Computed properties of WTaTe4 (Cmm2)

This crystal was built from WMoTe4 (Cmm2) by replacing Mo by Ti, then replacing Ti by Ta.

Method
We optimised the atoms and lattice with plane-wave r2SCAN+rVV10 in VASP, keeping the symmetry. We then ran the hybrid HSE06 (VASP) on the result. For comparison we relaxed it with rev-vdW-DF2 (VASP).

Computing times, on virtual CPUs of a shared AMD EPYC server
Method | k-points | One run
r2SCAN+rVV10 (VASP) | 10×6×10 | 3.3 min on 8 CPUs
rev-vdW-DF2 (VASP) | 10×6×10 | 1.9 min on 6 CPUs
OFR2 (VASP) | 10×6×10 | 3.1 min on 4 CPUs
rSCAN (VASP) | 10×6×10 | 5.3 min on 2 CPUs
HSE06 (VASP) | 8×6×8 | 41 min on 16 CPUs
One run is the wall time to compute the 6-atom cell from scratch, at fixed geometry with those k-points, plus any analysis of its bands, orbitals and charges, which differs between methods. HSE06 (VASP) takes its exact exchange from every second k-point along each axis.

HSE06 tends to make a metal's bands too wide and its moments too large, so a GGA is often nearer to measurement. The density of states is a broadened average over interpolated bands, and can be 20% or more from the value at the Fermi level itself.

Structure
The crystal is orthorhombic (Cmm2). Its primitive cell in fractional coordinates:
a, b, c = 3.637, 6.242, 7.364 Å; α, β, γ = 90°, 75.71°, 90°
Ta 0.5 0.4819 0
Te 0.1309 0.3309 0.7381
Te 0.8691 0.3309 0.2619
Te 0.3779 0.8353 0.2441
Te 0.6221 0.8353 0.7559
W 0 0.0147 0

Properties
Method | Formation energy (eV/atom) | Volume per atom (Å³) | Density of states at E_F (states/eV per atom)
r2SCAN+rVV10 | −0.220 | 27.00 | 0.49
HSE06 | n/a | n/a | 0.31
rev-vdW-DF2 | −0.165 | 26.43 | 0.58

It has no band gap in r2SCAN+rVV10, and the states at the Fermi level are mainly W d, Ta d and Te p. It has none in HSE06 either.